Relaxed structures: HfTi2VO8

In HfTi2VO8, every V atom was replaced by Ru or Ta. Each began in the structure of HfTi2VO8, and the atoms and the lattice relaxed within its symmetry.

HfTi2RuO8 (Pm), spin-polarized, relaxed in PBEsol (doubtful):
{"group": "Pm", "cell": {"a": 4.625, "b": 3.056, "c": 9.264, "beta": 90.14}, "sites": [["Hf", "1b", 0.0006, 0.5, 0.9989], ["O", "1a", 0.1985, 0, 0.5934], ["O", "1a", 0.199, 0, 0.1056], ["O", "1a", 0.785, 0, 0.8973], ["O", "1a", 0.815, 0, 0.4043], ["O", "1b", 0.3087, 0.5, 0.8356], ["O", "1b", 0.312, 0.5, 0.3505], ["O", "1b", 0.6829, 0.5, 0.1637], ["O", "1b", 0.6977, 0.5, 0.6476], ["Ru", "1a", 0.5025, 0, 0.2601], ["Ti", "1a", 0.4988, 0, 0.7415], ["Ti", "1b", 0.9993, 0.5, 0.5015]]}

HfTi2TaO8 (Pm), spin-polarized, relaxed in PBEsol:
{"group": "Pm", "cell": {"a": 4.704, "b": 3.05, "c": 9.43, "beta": 90.55}, "sites": [["Hf", "1b", 0.0072, 0.5, 0.9887], ["O", "1a", 0.194, 0, 0.5968], ["O", "1a", 0.2069, 0, 0.1034], ["O", "1a", 0.7925, 0, 0.8972], ["O", "1a", 0.8013, 0, 0.4043], ["O", "1b", 0.3, 0.5, 0.3526], ["O", "1b", 0.3116, 0.5, 0.838], ["O", "1b", 0.6954, 0.5, 0.6488], ["O", "1b", 0.6958, 0.5, 0.1577], ["Ta", "1a", 0.5033, 0, 0.2598], ["Ti", "1a", 0.4975, 0, 0.7401], ["Ti", "1b", 0.9946, 0.5, 0.5126]]}

HfTi2TaO8 (Pm), held on the lattice of HfTi2VO8, spin-polarized, relaxed in r2SCAN:
{"group": "Pm", "cell": {"a": 4.614, "b": 3.044, "c": 9.241, "beta": 90.08}, "sites": [["Hf", "1b", 0.0038, 0.5, 0.9892], ["O", "1a", 0.2029, 0, 0.5959], ["O", "1a", 0.2083, 0, 0.1022], ["O", "1a", 0.7891, 0, 0.898], ["O", "1a", 0.8003, 0, 0.4042], ["O", "1b", 0.2924, 0.5, 0.3514], ["O", "1b", 0.3114, 0.5, 0.8371], ["O", "1b", 0.6967, 0.5, 0.158], ["O", "1b", 0.6993, 0.5, 0.6506], ["Ta", "1a", 0.5018, 0, 0.2605], ["Ti", "1a", 0.4972, 0, 0.7402], ["Ti", "1b", 0.9968, 0.5, 0.5126]]}

HfTi2TaO8 (Pm), held on the lattice of HfTi2VO8, spin-polarized, relaxed in PBEsol:
{"group": "Pm", "cell": {"a": 4.616, "b": 3.019, "c": 9.245, "beta": 90.21}, "sites": [["Hf", "1b", 0.0047, 0.5, 0.0109], ["O", "1a", 0.1975, 0, 0.4033], ["O", "1a", 0.2098, 0, 0.8976], ["O", "1a", 0.7872, 0, 0.1031], ["O", "1a", 0.801, 0, 0.5944], ["O", "1b", 0.2924, 0.5, 0.6465], ["O", "1b", 0.3107, 0.5, 0.1633], ["O", "1b", 0.6971, 0.5, 0.3509], ["O", "1b", 0.7008, 0.5, 0.8421], ["Ta", "1a", 0.5025, 0, 0.7397], ["Ti", "1a", 0.4985, 0, 0.2601], ["Ti", "1b", 0.9977, 0.5, 0.4881]]}
